Relaxed structures: TaNi3

In TaNi3, a fraction x of the Ta atoms was replaced by Nb. Every composition used one cell of 8 atoms with 2 of these sites, and the atoms and the lattice relaxed.

TaNi3 (started in Fmmm), relaxed in BEEF-vdW (VASP):
{"group": "I4/mmm", "cell": {"a": 3.646, "c": 7.527}, "sites": [["Ni", "2b", 0, 0, 0.5], ["Ni", "4d", 0, 0.5, 0.25], ["Ta", "2a", 0, 0, 0]]}

TaNi3 (started in Fmmm), relaxed in LDA (GPAW):
{"group": "I4/mmm", "cell": {"a": 3.554, "c": 7.318}, "sites": [["Ni", "2b", 0, 0, 0.5], ["Ni", "4d", 0, 0.5, 0.25], ["Ta", "2a", 0, 0, 0]]}

TaNbNi6 (Cmmm), relaxed in BEEF-vdW (VASP):
{"group": "Cmmm", "cell": {"a": 5.16, "b": 7.523, "c": 5.158}, "sites": [["Nb", "2a", 0, 0, 0], ["Ni", "2b", 0, 0.5, 0], ["Ni", "2d", 0, 0, 0.5], ["Ni", "8m", 0.25, 0.25, 0.2503], ["Ta", "2c", 0, 0.5, 0.5]]}

TaNbNi6 (Cmmm), relaxed in LDA (GPAW):
{"group": "Cmmm", "cell": {"a": 5.026, "b": 7.314, "c": 5.026}, "sites": [["Nb", "2a", 0, 0, 0], ["Ni", "2b", 0, 0.5, 0], ["Ni", "2d", 0, 0, 0.5], ["Ni", "8m", 0.25, 0.25, 0.25], ["Ta", "2c", 0, 0.5, 0.5]]}

NbNi3 (started in Fmmm), relaxed in LDA (GPAW):
{"group": "I4/mmm", "cell": {"a": 3.554, "c": 7.31}, "sites": [["Nb", "2a", 0, 0, 0], ["Ni", "2b", 0, 0, 0.5], ["Ni", "4d", 0, 0.5, 0.25]]}
